Cubic Ni6MnSe8 from first principles

This crystal was modelled from Ni6MnO8 (Fm-3m) by replacing O by Se.

Method
Structure relaxed by PBE in our DFT code. Relaxed separately: LDA (VASP).

Computing times, on virtual CPUs of a shared Intel Xeon (Granite Rapids) server
Method | k-points | One run
PBE (our DFT code) | 5×5×5 | 74 s on 2 CPUs
LDA (VASP) | 5×5×5 | not given
One run is the wall time to compute the 15-atom cell from scratch, at fixed geometry with those k-points, plus any analysis of its bands, orbitals and charges, which differs between methods.

The density of states is a broadened average over interpolated bands, and can be 20% or more from the value at the Fermi level itself. The formation energy's elemental references include antiferromagnetic fcc Mn. The spins were started parallel, and another order may lie lower.

Structure
The crystal is cubic (Fm-3m). Its primitive cell in fractional coordinates:
a, b, c = 7.07, 7.07, 7.07 Å; α, β, γ = 60°, 60°, 60°
Se 0.7545 0.7545 0.2455
Se 0.7545 0.2455 0.7545
Se 0.2455 0.7545 0.2455
Se 0.7545 0.2455 0.2455
Se 0.2455 0.7545 0.7545
Se 0.2455 0.2455 0.7545
Se 0.25 0.25 0.25
Se 0.75 0.75 0.75
Mn 0 0 0
Ni 0 0 0.5
Ni 0 0.5 0
Ni 0.5 0 0.5
Ni 0.5 0 0
Ni 0 0.5 0.5
Ni 0.5 0.5 0

Properties
Formation energy (eV/atom): PBE gives −0.196
Spin moment per atom (μB): PBE gives 0.18, LDA gives 0.15
Volume per atom (Å³): PBE gives 16.66, LDA gives 15.32
Density of states within 0.4 eV of E_F (states/eV per atom): PBE gives 0.76, LDA gives 0.73

It has no band gap in PBE, and the states at the Fermi level are mainly Ni d and Se p. r2SCAN in our DFT code has no result, as it didn't converge within the allowed steps. The hybrid HSEsol in our DFT code has no result, as its electronic state failed the program's own checks.